Computed properties of ZrTaGe2Si2 (C2)

ZrTaGe2Si2 was built from TiGeSi (Fdd2; itself made from TiSi2 by substitution) by replacing Ti by Zr, then making a 1 + 1 superlattice of Zr and Ta (001) planes (on the ordered crystal's own axes).

Method
We optimised the atoms and lattice with plane-wave PBE in GPAW, keeping the symmetry. For comparison we relaxed it with the machine-learned potential PET-MAD-S 1.6.

Computing times, on virtual CPUs of a shared server
Method | k-points | One run
PBE (GPAW) | 9×9×9 | 2.5 min on 6 CPUs
MS2 (VASP) | 9×9×9 | not given
PET-MAD-S 1.6 | n/a | under 1 s on 1 CPU
One run is the wall time to compute the 6-atom cell from scratch, at fixed geometry with those k-points, plus any analysis of its bands, orbitals and charges, which differs between methods.

The density of states is a broadened average over interpolated bands, and can be 20% or more from the value at the Fermi level itself.

Structure
data_ZrTaGe2Si2
_symmetry_space_group_name_H-M 'C2'
_symmetry_Int_Tables_number 5
_cell_length_a 5.068
_cell_length_b 8.695
_cell_length_c 5.13
_cell_angle_alpha 90
_cell_angle_beta 119.49
_cell_angle_gamma 90
loop_
_atom_site_label
_atom_site_fract_x
_atom_site_fract_y
_atom_site_fract_z
Si1 0 0.3409 0.5
Si2 0 0.0932 0
Ta1 0 0.0016 0.5
Zr1 0 0.7511 0
Ge1 0 0.6576 0.5
Ge2 0 0.4056 0

Properties
Property | PBE | PET-MAD-S 1.6
Formation energy (eV/atom) | −0.428 | −0.410
Volume per atom (Å³) | 16.40 | 16.15
Bulk modulus (GPa) | n/a | 135
Density of states within 0.4 eV of E_F (states/eV per atom) | 0.29 | n/a

It has no band gap in PBE, and the states at the Fermi level are mainly Ta d and Zr d.

Stability
At 0 K, PET-MAD-S 1.6 finds no imaginary vibration in a supercell of 48 atoms.